Relaxed structures: SO3

In SO3, every S atom was replaced by Se, Te or W. Each began in the structure of SO3, and the atoms and the lattice relaxed within its symmetry.

SO3 (Cmcm), unstable to distortion according to a learned potential, relaxed in HSE06+D3 (VASP):
{"group": "Cmcm", "cell": {"a": 5.603, "b": 9.583, "c": 5.752}, "sites": [["O", "4c", 0, 0.0718, 0.75], ["O", "8g", 0.2169, 0.2928, 0.75], ["S", "4c", 0, 0.2182, 0.75]]}

SO3 (Cmcm), unstable to distortion according to a learned potential, relaxed in rev-vdW-DF2 (VASP):
{"group": "Cmcm", "cell": {"a": 5.549, "b": 9.517, "c": 5.457}, "sites": [["O", "4c", 0, 0.0817, 0.75], ["O", "8g", 0.2229, 0.3088, 0.75], ["S", "4c", 0, 0.2319, 0.75]]}

SO3 (Cmcm), unstable to distortion according to a learned potential, relaxed in r2SCAN+D3(BJ) (VASP):
{"group": "Cmcm", "cell": {"a": 5.466, "b": 9.479, "c": 5.356}, "sites": [["O", "4c", 0, 0.0829, 0.25], ["O", "8g", 0.2239, 0.3086, 0.25], ["S", "4c", 0, 0.232, 0.25]]}

SO3 (Cmcm), unstable to distortion according to a learned potential, relaxed in LDA (GPAW) (doubtful: it relaxed to a cell whose proportions differ from the given one's by over 8%):
{"group": "Cmcm", "cell": {"a": 5.302, "b": 9.398, "c": 5.151}, "sites": [["O", "4c", 0, 0.0799, 0.25], ["O", "8g", 0.2319, 0.3092, 0.25], ["S", "4c", 0, 0.2311, 0.25]]}

SeO3 (Cmcm), unstable to distortion according to a learned potential, relaxed in HSE06+D3 (VASP):
{"group": "Cmcm", "cell": {"a": 5.781, "b": 10.281, "c": 5.671}, "sites": [["O", "4c", 0, 0.0694, 0.25], ["O", "8g", 0.2369, 0.3034, 0.25], ["Se", "4c", 0, 0.2236, 0.25]]}

SeO3 (Cmcm), unstable to distortion according to a learned potential, relaxed in rev-vdW-DF2 (VASP):
{"group": "Cmcm", "cell": {"a": 5.718, "b": 10.091, "c": 5.386}, "sites": [["O", "4c", 0, 0.0713, 0.25], ["O", "8g", 0.244, 0.3161, 0.25], ["Se", "4c", 0, 0.2318, 0.25]]}

SeO3 (Cmcm), unstable to distortion according to a learned potential, relaxed in r2SCAN+D3(BJ) (VASP):
{"group": "Cmcm", "cell": {"a": 5.644, "b": 10.063, "c": 5.316}, "sites": [["O", "4c", 0, 0.0718, 0.25], ["O", "8g", 0.244, 0.3141, 0.25], ["Se", "4c", 0, 0.2306, 0.25]]}

SeO3 (Cmcm), unstable to distortion according to a learned potential, relaxed in LDA (GPAW) (doubtful: it relaxed to a cell whose proportions differ from the given one's by over 8%):
{"group": "Cmcm", "cell": {"a": 5.444, "b": 9.872, "c": 5.037}, "sites": [["O", "4c", 0, 0.068, 0.25], ["O", "8g", 0.2481, 0.1838, 0.75], ["Se", "4c", 0, 0.2297, 0.25]]}
